Relaxed structures: Sc9ZrAl2

In Sc9ZrAl2, one Al atom in 4 was replaced by Si, Cd or In. All runs used one cell of 24 atoms, in which the atoms and the lattice relaxed.

Si substituting for Al in Sc9ZrAl2 (P4/mmm), 1 in 4, relaxed in r2SCAN:
{"group": "I4mm", "cell": {"a": 6.278, "c": 27.158}, "sites": [["Al", "2a", 0, 0, 0.1692], ["Al", "2a", 0, 0, 0.6698], ["Al", "2a", 0, 0, 0.8313], ["Sc", "4b", 0, 0.5, 0.1713], ["Sc", "4b", 0, 0.5, 0.3296], ["Sc", "4b", 0, 0.5, 0.4993], ["Sc", "8c", 0.2479, 0.2479, 0.4125], ["Sc", "8c", 0.2481, 0.2481, 0.2515], ["Sc", "8c", 0.2498, 0.2498, 0.0862], ["Si", "2a", 0, 0, 0.3305], ["Zr", "2a", 0, 0, 0.5002], ["Zr", "2a", 0, 0, 0.9983]]}

Cd substituting for Al in Sc9ZrAl2 (P4/mmm), 1 in 4, relaxed in r2SCAN:
{"group": "I4mm", "cell": {"a": 6.333, "c": 27.295}, "sites": [["Al", "2a", 0, 0, 0.169], ["Al", "2a", 0, 0, 0.6689], ["Al", "2a", 0, 0, 0.8307], ["Cd", "2a", 0, 0, 0.3306], ["Sc", "4b", 0, 0.5, 0.0003], ["Sc", "4b", 0, 0.5, 0.1697], ["Sc", "4b", 0, 0.5, 0.33], ["Sc", "8c", 0.2479, 0.2479, 0.7487], ["Sc", "8c", 0.248, 0.248, 0.9153], ["Sc", "8c", 0.2496, 0.2496, 0.5859], ["Zr", "2a", 0, 0, 0.0012], ["Zr", "2a", 0, 0, 0.5]]}

In substituting for Al in Sc9ZrAl2 (P4/mmm), 1 in 4, relaxed in r2SCAN:
{"group": "I4mm", "cell": {"a": 6.335, "c": 27.324}, "sites": [["Al", "2a", 0, 0, 0.1687], ["Al", "2a", 0, 0, 0.6685], ["Al", "2a", 0, 0, 0.8308], ["In", "2a", 0, 0, 0.3311], ["Sc", "4b", 0, 0.5, 0.0004], ["Sc", "4b", 0, 0.5, 0.1698], ["Sc", "4b", 0, 0.5, 0.3298], ["Sc", "8c", 0.2473, 0.2473, 0.7485], ["Sc", "8c", 0.2476, 0.2476, 0.9154], ["Sc", "8c", 0.2498, 0.2498, 0.586], ["Zr", "2a", 0, 0, 0.0009], ["Zr", "2a", 0, 0, 0.5004]]}
